GdZn2Al (R-3m)

The starting structure is that of TbAl3 (R-3m), with Tb replaced by Gd, and the Al on one of its sites replaced by Zn.

Method
VASP relaxed the atoms and the lattice in PBE+U, with PBE PAW potentials (Al, Zn, Gd), a 520 eV cutoff, Gaussian smearing of 0.1 eV, U = 6 eV on Gd f and 5×5×5 k-points along the computed cell's own vectors. The spins are collinear and spin–orbit coupling is left out, so no moment has an orbital part. An atom's moment is the part within a sphere round it, so the atoms' moments needn't add up to the cell's. In a test, a search of spin orders like the one below ended with antiparallel spins for three in four known antiferromagnets, and with parallel ones for seven in eight ferromagnets.

Computing times, on virtual CPUs of a shared Intel Xeon server
Method | k-points | Work | Runs | Total CPU time
PBE+U (VASP) | 5×5×5 | 1 cell of 24 atoms, relaxed | 9 | 32 h
A total includes any relaxation, mostly from another method's geometry, and further runs for band edges, spin states, other properties or references, whose cells and meshes can differ.

The PBE+U formation energy is against the pure elements, each relaxed by the same method, and has no fitted corrections. In a test on known compounds, such values lay typically 0.05 eV per atom from measured enthalpies, and over 0.18 in one case of ten. It doesn't show whether the crystal is stable against other compounds.

Results
Property | Method and value
Net spin moment of the 24-atom cell | PBE+U gives 0.00 μB
Formation energy | PBE+U gives −0.320 eV/atom
Volume | PBE+U gives 19.56 Å³ per atom

In PBE+U the state given has antiparallel spins that cancel, and no gap or one of under 0.1 eV. Its spins started with sizes of 7 μB on Gd. The cell was doubled to hold this order. The crystal was first relaxed from a start with parallel spins, and two other patterns of signs were then tried at that geometry. The lower lay 7 meV per atom of Gd below the first state, so it was relaxed in its turn and is the one given. The first had parallel spins, with a net moment of 43.97 μB for this cell. So small a difference leaves the true order open. The relaxation kept the symmetry of the atoms and their starting spins. Any distortions of under 0.02 Å were then averaged out.

Structure
The crystal is trigonal (R-3m). Its 24-atom cell in JSON:
{"lattice_angstrom": [[6.1895, 0.0, 0.0], [-3.0948, -5.3603, 0.0], [3.0948, 1.7868, -14.1502]], "species": ["Al", "Al", "Al", "Al", "Al", "Al", "Zn", "Zn", "Zn", "Zn", "Zn", "Zn", "Zn", "Zn", "Zn", "Zn", "Zn", "Zn", "Gd", "Gd", "Gd", "Gd", "Gd", "Gd"], "fractional": [[0.5, 0.0, 0.0], [0.5, 0.5, 0.0], [0.0, 0.5, 0.0], [0.0, 0.5, 0.5], [0.0, 0.0, 0.5], [0.5, 0.0, 0.5], [0.6296, 0.924, 0.6648], [0.076, 0.3704, 0.6648], [0.6296, 0.3704, 0.6648], [0.424, 0.1296, 0.8352], [0.8704, 0.576, 0.8352], [0.8704, 0.1296, 0.8352], [0.1296, 0.424, 0.1648], [0.576, 0.8704, 0.1648], [0.1296, 0.8704, 0.1648], [0.924, 0.6296, 0.3352], [0.3704, 0.076, 0.3352], [0.3704, 0.6296, 0.3352], [0.3923, 0.6077, 0.8231], [0.1077, 0.8923, 0.6769], [0.0, 0.0, 0.0], [0.8923, 0.1077, 0.3231], [0.6077, 0.3923, 0.1769], [0.5, 0.5, 0.5]]}

Spin moments in μB, in the same order of atoms:
PBE+U: 0.00 0.00 0.00 0.00 0.00 0.00 0.00 0.00 0.00 0.00 0.00 0.00 0.00 0.00 0.00 0.00 0.00 0.00 6.97 −6.97 −6.93 −6.97 6.97 6.93